Relaxed structures: Pt5SnSb

In Pt5SnSb, every Pt atom was replaced by Ni, Cu or Ag. Each began in the structure of Pt5SnSb, and the atoms and the lattice relaxed within its symmetry.

Pt5SnSb (P4/mmm), relaxed in vdW-DF3-opt1 (Quantum ESPRESSO):
{"group": "P4/mmm", "cell": {"a": 3.994, "c": 7.714}, "sites": [["Pt", "1a", 0, 0, 0], ["Pt", "4i", 0, 0.5, 0.2643], ["Sb", "1b", 0, 0, 0.5], ["Sn", "1c", 0.5, 0.5, 0]]}

Pt5SnSb (P4/mmm), relaxed in r2SCAN+SOC (our DFT code):
{"group": "P4/mmm", "cell": {"a": 3.999, "c": 7.693}, "sites": [["Pt", "1a", 0, 0, 0], ["Pt", "4i", 0, 0.5, 0.2639], ["Sb", "1b", 0, 0, 0.5], ["Sn", "1c", 0.5, 0.5, 0]]}

Pt5SnSb (P4/mmm), relaxed in HSE06 (our DFT code):
{"group": "P4/mmm", "cell": {"a": 4.018, "c": 7.552}, "sites": [["Pt", "1a", 0, 0, 0], ["Pt", "4i", 0, 0.5, 0.2665], ["Sb", "1b", 0, 0, 0.5], ["Sn", "1c", 0.5, 0.5, 0]]}

Ni5SnSb (P4/mmm), relaxed in LDA (VASP):
{"group": "P4/mmm", "cell": {"a": 3.652, "c": 7.006}, "sites": [["Ni", "1a", 0, 0, 0], ["Ni", "4i", 0, 0.5, 0.256], ["Sb", "1b", 0, 0, 0.5], ["Sn", "1c", 0.5, 0.5, 0]]}

Ni5SnSb (P4/mmm), relaxed in vdW-DF3-opt1 (Quantum ESPRESSO):
{"group": "P4/mmm", "cell": {"a": 3.695, "c": 7.092}, "sites": [["Ni", "1a", 0, 0, 0], ["Ni", "4i", 0, 0.5, 0.2561], ["Sb", "1b", 0, 0, 0.5], ["Sn", "1c", 0.5, 0.5, 0]]}

Ni5SnSb (P4/mmm), relaxed in r2SCAN+SOC (our DFT code):
{"group": "P4/mmm", "cell": {"a": 3.717, "c": 7.034}, "sites": [["Ni", "1a", 0, 0, 0], ["Ni", "4i", 0, 0.5, 0.2565], ["Sb", "1b", 0, 0, 0.5], ["Sn", "1c", 0.5, 0.5, 0]]}

Ni5SnSb (P4/mmm), relaxed in HSE06 (our DFT code):
{"group": "P4/mmm", "cell": {"a": 3.711, "c": 7.003}, "sites": [["Ni", "1a", 0, 0, 0], ["Ni", "4i", 0, 0.5, 0.2595], ["Sb", "1b", 0, 0, 0.5], ["Sn", "1c", 0.5, 0.5, 0]]}

Cu5SnSb (P4/mmm), relaxed in PBEsol (our DFT code):
{"group": "P4/mmm", "cell": {"a": 3.776, "c": 7.532}, "sites": [["Cu", "1a", 0, 0, 0], ["Cu", "4i", 0, 0.5, 0.2525], ["Sb", "1b", 0, 0, 0.5], ["Sn", "1c", 0.5, 0.5, 0]]}

Cu5SnSb (P4/mmm), relaxed in LDA (VASP):
{"group": "P4/mmm", "cell": {"a": 3.739, "c": 7.463}, "sites": [["Cu", "1a", 0, 0, 0], ["Cu", "4i", 0, 0.5, 0.2521], ["Sb", "1b", 0, 0, 0.5], ["Sn", "1c", 0.5, 0.5, 0]]}

Cu5SnSb (P4/mmm), relaxed in vdW-DF3-opt1 (Quantum ESPRESSO):
{"group": "P4/mmm", "cell": {"a": 3.788, "c": 7.586}, "sites": [["Cu", "1a", 0, 0, 0], ["Cu", "4i", 0, 0.5, 0.2522], ["Sb", "1b", 0, 0, 0.5], ["Sn", "1c", 0.5, 0.5, 0]]}

Cu5SnSb (P4/mmm), relaxed in r2SCAN+SOC (our DFT code):
{"group": "P4/mmm", "cell": {"a": 3.824, "c": 7.48}, "sites": [["Cu", "1a", 0, 0, 0], ["Cu", "4i", 0, 0.5, 0.2528], ["Sb", "1b", 0, 0, 0.5], ["Sn", "1c", 0.5, 0.5, 0]]}

Cu5SnSb (P4/mmm), relaxed in HSE06 (our DFT code) (doubtful: it relaxed to a cell whose proportions differ from the given one's by over 8%):
{"group": "P4/mmm", "cell": {"a": 4.024, "c": 6.989}, "sites": [["Cu", "1a", 0, 0, 0], ["Cu", "4i", 0, 0.5, 0.2576], ["Sb", "1b", 0, 0, 0.5], ["Sn", "1c", 0.5, 0.5, 0]]}

Ag5SnSb (P4/mmm), relaxed in LDA (VASP):
{"group": "P4/mmm", "cell": {"a": 4.371, "c": 7.111}, "sites": [["Ag", "1a", 0, 0, 0], ["Ag", "4i", 0, 0.5, 0.2601], ["Sb", "1b", 0, 0, 0.5], ["Sn", "1c", 0.5, 0.5, 0]]}

Ag5SnSb (P4/mmm), relaxed in vdW-DF3-opt1 (Quantum ESPRESSO):
{"group": "P4/mmm", "cell": {"a": 4.449, "c": 7.171}, "sites": [["Ag", "1a", 0, 0, 0], ["Ag", "4i", 0, 0.5, 0.2614], ["Sb", "1b", 0, 0, 0.5], ["Sn", "1c", 0.5, 0.5, 0]]}

Ag5SnSb (P4/mmm), relaxed in r2SCAN+SOC (our DFT code):
{"group": "P4/mmm", "cell": {"a": 4.502, "c": 7.19}, "sites": [["Ag", "1a", 0, 0, 0], ["Ag", "4i", 0, 0.5, 0.2609], ["Sb", "1b", 0, 0, 0.5], ["Sn", "1c", 0.5, 0.5, 0]]}

Ag5SnSb (P4/mmm), relaxed in HSE06 (our DFT code):
{"group": "P4/mmm", "cell": {"a": 4.546, "c": 7.151}, "sites": [["Ag", "1a", 0, 0, 0], ["Ag", "4i", 0, 0.5, 0.2658], ["Sb", "1b", 0, 0, 0.5], ["Sn", "1c", 0.5, 0.5, 0]]}

Ni5SnSb (P4/mmm), held on the lattice of Pt5SnSb, relaxed in r2SCAN (our DFT code):
{"group": "P4/mmm", "cell": {"a": 4.005, "c": 7.68}, "sites": [["Ni", "1a", 0, 0, 0], ["Ni", "4i", 0, 0.5, 0.2436], ["Sb", "1b", 0, 0, 0.5], ["Sn", "1c", 0.5, 0.5, 0]]}

Ni5SnSb (P4/mmm), held on the lattice of Pt5SnSb, relaxed in PBEsol (our DFT code):
{"group": "P4/mmm", "cell": {"a": 3.98, "c": 7.67}, "sites": [["Ni", "1a", 0, 0, 0], ["Ni", "4i", 0, 0.5, 0.2431], ["Sb", "1b", 0, 0, 0.5], ["Sn", "1c", 0.5, 0.5, 0]]}

Ni5SnSb (P4/mmm), held on the lattice of Pt5SnSb, relaxed in LDA (VASP):
{"group": "P4/mmm", "cell": {"a": 3.96, "c": 7.643}, "sites": [["Ni", "1a", 0, 0, 0], ["Ni", "4i", 0, 0.5, 0.2403], ["Sb", "1b", 0, 0, 0.5], ["Sn", "1c", 0.5, 0.5, 0]]}

Ni5SnSb (P4/mmm), held on the lattice of Pt5SnSb, relaxed in vdW-DF3-opt1 (Quantum ESPRESSO):
{"group": "P4/mmm", "cell": {"a": 3.994, "c": 7.714}, "sites": [["Ni", "1a", 0, 0, 0], ["Ni", "4i", 0, 0.5, 0.2415], ["Sb", "1b", 0, 0, 0.5], ["Sn", "1c", 0.5, 0.5, 0]]}

Ni5SnSb (P4/mmm), held on the lattice of Pt5SnSb, relaxed in r2SCAN+SOC (our DFT code):
{"group": "P4/mmm", "cell": {"a": 3.999, "c": 7.693}, "sites": [["Ni", "1a", 0, 0, 0], ["Ni", "4i", 0, 0.5, 0.2437], ["Sb", "1b", 0, 0, 0.5], ["Sn", "1c", 0.5, 0.5, 0]]}

Ni5SnSb (P4/mmm), held on the lattice of Pt5SnSb, relaxed in HSE06 (our DFT code):
{"group": "P4/mmm", "cell": {"a": 4.018, "c": 7.553}, "sites": [["Ni", "1a", 0, 0, 0], ["Ni", "4i", 0, 0.5, 0.2528], ["Sb", "1b", 0, 0, 0.5], ["Sn", "1c", 0.5, 0.5, 0]]}
